Relaxed structures: MgLaScCd

In MgLaScCd, every Mg atom was replaced by Li, Zn or Hg. Each began in the structure of MgLaScCd, and the atoms and the lattice relaxed within its symmetry.

MgLaScCd (F-43m), relaxed in LDA (GPAW):
{"group": "F-43m", "cell": {"a": 7.326}, "sites": [["Cd", "4d", 0.25, 0.25, 0.75], ["La", "4a", 0, 0, 0], ["Mg", "4c", 0.25, 0.25, 0.25], ["Sc", "4b", 0, 0, 0.5]]}

MgLaScCd (F-43m), relaxed in HSE03 (our DFT code):
{"group": "F-43m", "cell": {"a": 7.55}, "sites": [["Cd", "4c", 0.25, 0.25, 0.25], ["La", "4a", 0, 0, 0], ["Mg", "4d", 0.25, 0.25, 0.75], ["Sc", "4b", 0, 0, 0.5]]}

LiLaScCd (F-43m), relaxed in PBEsol (our DFT code):
{"group": "F-43m", "cell": {"a": 7.36}, "sites": [["Cd", "4c", 0.25, 0.25, 0.25], ["La", "4a", 0, 0, 0], ["Li", "4d", 0.25, 0.25, 0.75], ["Sc", "4b", 0, 0, 0.5]]}

LiLaScCd (F-43m), relaxed in LDA (GPAW):
{"group": "F-43m", "cell": {"a": 7.258}, "sites": [["Cd", "4c", 0.25, 0.25, 0.25], ["La", "4a", 0, 0, 0], ["Li", "4d", 0.25, 0.25, 0.75], ["Sc", "4b", 0, 0, 0.5]]}

LiLaScCd (F-43m), relaxed in HSE06 (our DFT code):
{"group": "F-43m", "cell": {"a": 7.479}, "sites": [["Cd", "4d", 0.25, 0.25, 0.75], ["La", "4a", 0, 0, 0], ["Li", "4c", 0.25, 0.25, 0.25], ["Sc", "4b", 0, 0, 0.5]]}

LiLaScCd (F-43m), relaxed in HSE03 (our DFT code):
{"group": "F-43m", "cell": {"a": 7.481}, "sites": [["Cd", "4c", 0.25, 0.25, 0.25], ["La", "4a", 0, 0, 0], ["Li", "4d", 0.25, 0.25, 0.75], ["Sc", "4b", 0, 0, 0.5]]}

ZnLaScCd (F-43m), relaxed in PBEsol (our DFT code):
{"group": "F-43m", "cell": {"a": 7.238}, "sites": [["Cd", "4c", 0.25, 0.25, 0.25], ["La", "4a", 0, 0, 0], ["Sc", "4b", 0, 0, 0.5], ["Zn", "4d", 0.25, 0.25, 0.75]]}

ZnLaScCd (F-43m), relaxed in HSE06 (our DFT code):
{"group": "F-43m", "cell": {"a": 7.369}, "sites": [["Cd", "4c", 0.25, 0.25, 0.25], ["La", "4a", 0, 0, 0], ["Sc", "4b", 0, 0, 0.5], ["Zn", "4d", 0.25, 0.25, 0.75]]}

ZnLaScCd (F-43m), relaxed in HSE03 (our DFT code):
{"group": "F-43m", "cell": {"a": 7.374}, "sites": [["Cd", "4d", 0.25, 0.25, 0.75], ["La", "4a", 0, 0, 0], ["Sc", "4b", 0, 0, 0.5], ["Zn", "4c", 0.25, 0.25, 0.25]]}

HgLaScCd (F-43m), relaxed in PBEsol (our DFT code):
{"group": "F-43m", "cell": {"a": 7.383}, "sites": [["Cd", "4c", 0.25, 0.25, 0.25], ["Hg", "4d", 0.25, 0.25, 0.75], ["La", "4a", 0, 0, 0], ["Sc", "4b", 0, 0, 0.5]]}

HgLaScCd (F-43m), relaxed in LDA (GPAW):
{"group": "F-43m", "cell": {"a": 7.301}, "sites": [["Cd", "4c", 0.25, 0.25, 0.25], ["Hg", "4d", 0.25, 0.25, 0.75], ["La", "4a", 0, 0, 0], ["Sc", "4b", 0, 0, 0.5]]}

HgLaScCd (F-43m), relaxed in HSE06 (our DFT code):
{"group": "F-43m", "cell": {"a": 7.493}, "sites": [["Cd", "4c", 0.25, 0.25, 0.25], ["Hg", "4d", 0.25, 0.25, 0.75], ["La", "4a", 0, 0, 0], ["Sc", "4b", 0, 0, 0.5]]}

HgLaScCd (F-43m), relaxed in HSE03 (our DFT code):
{"group": "F-43m", "cell": {"a": 7.5}, "sites": [["Cd", "4d", 0.25, 0.25, 0.75], ["Hg", "4c", 0.25, 0.25, 0.25], ["La", "4a", 0, 0, 0], ["Sc", "4b", 0, 0, 0.5]]}

ZnLaScCd (I-4m2), held on the lattice of MgLaScCd, relaxed in r2SCAN (our DFT code):
{"group": "I-4m2", "cell": {"a": 5.328, "c": 7.534}, "sites": [["Cd", "2c", 0, 0.5, 0.25], ["La", "2a", 0, 0, 0], ["Sc", "2b", 0, 0, 0.5], ["Zn", "2d", 0, 0.5, 0.75]]}

ZnLaScCd (I-4m2), held on the lattice of MgLaScCd, relaxed in PBEsol (our DFT code):
{"group": "I-4m2", "cell": {"a": 5.251, "c": 7.425}, "sites": [["Cd", "2c", 0, 0.5, 0.25], ["La", "2a", 0, 0, 0], ["Sc", "2b", 0, 0, 0.5], ["Zn", "2d", 0, 0.5, 0.75]]}

ZnLaScCd (I-4m2), held on the lattice of MgLaScCd, relaxed in HSE06 (our DFT code):
{"group": "I-4m2", "cell": {"a": 5.336, "c": 7.546}, "sites": [["Cd", "2c", 0, 0.5, 0.25], ["La", "2a", 0, 0, 0], ["Sc", "2b", 0, 0, 0.5], ["Zn", "2d", 0, 0.5, 0.75]]}

ZnLaScCd (I-4m2), held on the lattice of MgLaScCd, relaxed in HSE03 (our DFT code):
{"group": "I-4m2", "cell": {"a": 5.339, "c": 7.549}, "sites": [["Cd", "2c", 0, 0.5, 0.25], ["La", "2a", 0, 0, 0], ["Sc", "2b", 0, 0, 0.5], ["Zn", "2d", 0, 0.5, 0.75]]}
